Relaxed structures: Na3Ag2F5

The amount of O in Na3Ag2F5 was varied, by putting it in place of one F atom (site 1 of 3) in cells of 20 and 10 atoms. In each cell the atoms and the lattice relaxed.

O substituting for F (site 1 of 3) in Na3Ag2F5 (Immm), 10% O, spin-polarized, relaxed in PBE (VASP):
20
Lattice="3.4246 4.6742 0 -3.425 4.6744 0 -1.7123 -2.3371 8.7642" pbc="T T T"
F 0 7.011 1.729
F 0 2.337 1.789
Ag -3.417 4.677 1.814
Ag -0.009 4.672 1.814
Na -1.711 2.336 3.514
Na 1.711 2.338 3.514
F 1.712 4.674 3.65
F -1.713 4.674 3.696
F -3.425 2.337 5.104
F 0 2.337 5.117
Na -0.001 -0.001 5.3
Na 0.001 4.675 5.3
O -1.712 0 7.022
Ag -1.713 2.16 6.957
Ag 1.712 2.514 6.957
F -1.713 4.674 7.016
Na -0.001 0.003 8.713
F -3.425 2.337 8.725
F 0 2.337 8.727
Na 0.001 4.672 8.713

O substituting for F (site 1 of 3) in Na3Ag2F5 (Immm), 20% O, spin-polarized, relaxed in PBE (VASP):
10
Lattice="-3.426 0 0 0 4.5001 0 1.713 -2.2501 -8.9319" pbc="T T T"
F -1.713 0 -7.112
Ag -1.713 2.25 -7.097
Na 0 0 -5.315
F 0 2.25 -5.225
F -1.713 0 -3.72
Na -1.713 2.25 -3.526
Ag 0 0 -1.832
O 0 2.25 -1.786
Na -1.713 2.25 -0.094
F -1.713 0 -0.019
